Relaxed structures: Mn3AlN

The amount of C in Mn3AlN was varied, by putting it in place of one N atom in cells of 40 and 20 atoms. In each cell the atoms and the lattice relaxed.

Mn3AlN (Pm-3m), spin-polarized, relaxed in r2SCAN (VASP) (doubtful):
{"group": "Pm-3m", "cell": {"a": 3.934}, "sites": [["Al", "1a", 0, 0, 0], ["Mn", "3c", 0, 0.5, 0.5], ["N", "1b", 0.5, 0.5, 0.5]]}

C substituting for N in Mn3AlN (Pm-3m), 12.5% C, spin-polarized, relaxed in PBEsol (VASP):
{"group": "Pm-3m", "cell": {"a": 7.455}, "sites": [["Al", "8g", 0.249, 0.249, 0.249], ["C", "1a", 0, 0, 0], ["Mn", "6e", 0, 0, 0.252], ["Mn", "6f", 0.25, 0.5, 0.5], ["Mn", "12h", 0, 0.2502, 0.5], ["N", "1b", 0.5, 0.5, 0.5], ["N", "3c", 0, 0.5, 0.5], ["N", "3d", 0, 0, 0.5]]}

C substituting for N in Mn3AlN (Pm-3m), 25% C, spin-polarized, relaxed in PBEsol (VASP):
{"group": "Im-3m", "cell": {"a": 7.462}, "sites": [["Al", "8c", 0.25, 0.25, 0.25], ["C", "2a", 0, 0, 0], ["Mn", "12d", 0, 0.25, 0.5], ["Mn", "12e", 0, 0, 0.252], ["N", "6b", 0, 0, 0.5]]}

C substituting for N in Mn3AlN (Pm-3m), 25% C, spin-polarized, relaxed in r2SCAN (VASP) (doubtful):
{"group": "Im-3m", "cell": {"a": 7.895}, "sites": [["Al", "8c", 0.25, 0.25, 0.25], ["C", "2a", 0, 0, 0], ["Mn", "12d", 0, 0.25, 0.5], ["Mn", "12e", 0, 0, 0.2499], ["N", "6b", 0, 0, 0.5]]}
